Relaxed structures: Ca2Pb3Sn3

The amount of Y in Ca2Pb3Sn3 was varied, by putting it in place of one Ca atom (next to 4 Pb and 8 Sn) in cells of 32 and 16 atoms. In each cell the atoms and the lattice relaxed.

Ca2Pb3Sn3 (P-4m2), relaxed in PBEsol (VASP):
{"group": "P-4m2", "cell": {"a": 4.793, "c": 9.525}, "sites": [["Ca", "1a", 0, 0, 0], ["Ca", "1d", 0, 0, 0.5], ["Pb", "1b", 0.5, 0.5, 0], ["Pb", "2g", 0, 0.5, 0.2528], ["Sn", "1c", 0.5, 0.5, 0.5], ["Sn", "2g", 0, 0.5, 0.7466]]}

Y substituting for Ca (next to 4 Pb and 8 Sn) in Ca2Pb3Sn3 (P-4m2), 12.5% Y, relaxed in PBEsol (VASP):
{"group": "I-4m2", "cell": {"a": 9.558, "c": 19.053}, "sites": [["Ca", "2b", 0, 0, 0.5], ["Ca", "2c", 0, 0.5, 0.25], ["Ca", "2d", 0, 0.5, 0.75], ["Ca", "4e", 0, 0, 0.2503], ["Ca", "4f", 0, 0.5, 0.5001], ["Pb", "8h", 0.2498, 0.2502, 0.25], ["Pb", "8i", 0, 0.2501, 0.8761], ["Pb", "8i", 0, 0.2501, 0.3763], ["Sn", "8g", 0.2485, 0.2485, 0], ["Sn", "8i", 0, 0.2483, 0.1226], ["Sn", "8i", 0, 0.2497, 0.6234], ["Y", "2a", 0, 0, 0]]}

Y substituting for Ca (next to 4 Pb and 8 Sn) in Ca2Pb3Sn3 (P-4m2), 25% Y, relaxed in PBEsol (VASP):
{"group": "I-42m", "cell": {"a": 6.754, "c": 19.003}, "sites": [["Ca", "2b", 0, 0, 0.5], ["Ca", "4e", 0, 0, 0.2507], ["Pb", "4d", 0, 0.5, 0.25], ["Pb", "8i", 0.2496, 0.2496, 0.3763], ["Sn", "4c", 0, 0.5, 0], ["Sn", "8i", 0.2483, 0.2483, 0.1224], ["Y", "2a", 0, 0, 0]]}
